Orthorhombic PdCd7 from first principles

This crystal was modelled from AuAg7 (Pmm2; itself made from Ag by substitution) by replacing Au by Pd, then replacing Ag by Cd.

Method
PBEsol: plane-wave DFT (GPAW), gave the structure
PET-OMAD-S: machine-learned potential, relaxed for itself

Computing times, on virtual CPUs of a shared server
Method | k-points | One run
PBEsol (GPAW) | 13×8×4 | 2.3 min on 6 CPUs
PET-OMAD-S | n/a | under 1 s on 1 CPU
One run is the wall time to compute the 8-atom cell from scratch, at fixed geometry with those k-points, plus any analysis of its bands, orbitals and charges, which differs between methods.

The density of states is a broadened average over interpolated bands, and can be 20% or more from the value at the Fermi level itself.

Structure
data_PdCd7
_symmetry_space_group_name_H-M 'Pmm2'
_symmetry_Int_Tables_number 25
_cell_length_a 3.086
_cell_length_b 4.692
_cell_length_c 10.658
_cell_angle_alpha 90
_cell_angle_beta 90
_cell_angle_gamma 90
loop_
_atom_site_label
_atom_site_fract_x
_atom_site_fract_y
_atom_site_fract_z
Cd1 0 0.5 0.8455
Cd2 0 0 0.6881
Cd3 0.5 0.5 0.5869
Cd4 0.5 0 0.4172
Cd5 0 0.5 0.3262
Cd6 0 0 0.1437
Cd7 0.5 0.5 0.0759
Pd1 0.5 0 0.9165

Stability
At 0 K, PET-OMAD-S finds no imaginary vibration in a supercell of 64 atoms.

Properties
Property | PBEsol | PET-OMAD-S
Formation energy (eV/atom) | −0.112 | −0.116
Volume per atom (Å³) | 19.30 | 19.29
Bulk modulus (GPa) | n/a | 72
Density of states at E_F (states/eV per atom) | 0.26 | n/a

It has no band gap in PBEsol, and the states at the Fermi level are mainly Cd p, Pd d and Cd s.